Relaxed structures: AuGaSeTe

Films of AuGaSeTe with (11-20) faces were cut to different thicknesses. Each has the bulk's composition, and bare surfaces. Indices refer to the conventional cell of the ordered crystal (R3m). The in-plane lattice was held at the bulk's, and all atoms relaxed.

AuGaSeTe (R3m), relaxed in PBEsol (GPAW):
{"group": "R3m", "cell": {"a": 4.308, "c": 20.39}, "sites": [["Au", "3a", 0, 0, 0.0153], ["Ga", "3a", 0, 0, 0.4879], ["Se", "3a", 0, 0, 0.3707], ["Te", "3a", 0, 0, 0.8761]]}

The (11-20) surface of AuGaSeTe (R3m), 4.3 Å film, relaxed in PBEsol (GPAW):
8
Lattice="7.237 -0.0074 0 -2.5573 7.0098 0 0 0 15.1474" pbc="T T F"
Se 5.816 1.268 6.034
Te 1.048 4.363 6.577
Ga 1.709 6.806 7.223
Au 5.575 3.315 7.386
Au 4.296 6.82 7.761
Ga 2.988 3.301 7.924
Te 2.326 0.858 8.57
Se 4.537 4.773 9.113

The (11-20) surface of AuGaSeTe (R3m), 6.4 Å film, relaxed in PBEsol (GPAW):
12
Lattice="7.237 -0.0074 0 -2.5573 7.0098 0 0 0 17.2948" pbc="T T F"
Se 5.899 0.88 6.168
Te 1.22 4.337 6.427
Au -1.123 3.22 7.091
Ga 1.455 6.827 7.103
Au 6.252 0.465 8.647
Te 2.117 0.955 8.647
Ga 2.539 3.667 8.647
Se 4.716 4.645 8.647
Au -1.123 3.22 10.204
Ga 1.455 6.827 10.191
Te 1.22 4.337 10.868
Se 5.899 0.88 11.127

The (11-20) surface of AuGaSeTe (R3m), 8.6 Å film, relaxed in PBEsol (GPAW):
16
Lattice="7.237 -0.0074 0 -2.5573 7.0098 0 0 0 19.4422" pbc="T T F"
Se 6.084 0.891 5.93
Te 1.071 4.423 6.594
Au 5.821 2.985 7.206
Ga 1.783 6.865 7.177
Au 6.661 0.287 8.372
Te 2.317 0.903 8.595
Ga 2.441 3.609 8.634
Se 4.675 4.53 8.748
Se 5.953 1.025 10.694
Ga 3.72 0.104 10.808
Te 1.038 4.408 10.847
Au 5.383 3.792 11.071
Au 4.543 6.49 12.236
Ga 3.061 3.36 12.265
Te 2.349 0.918 12.848
Se 4.806 4.396 13.512
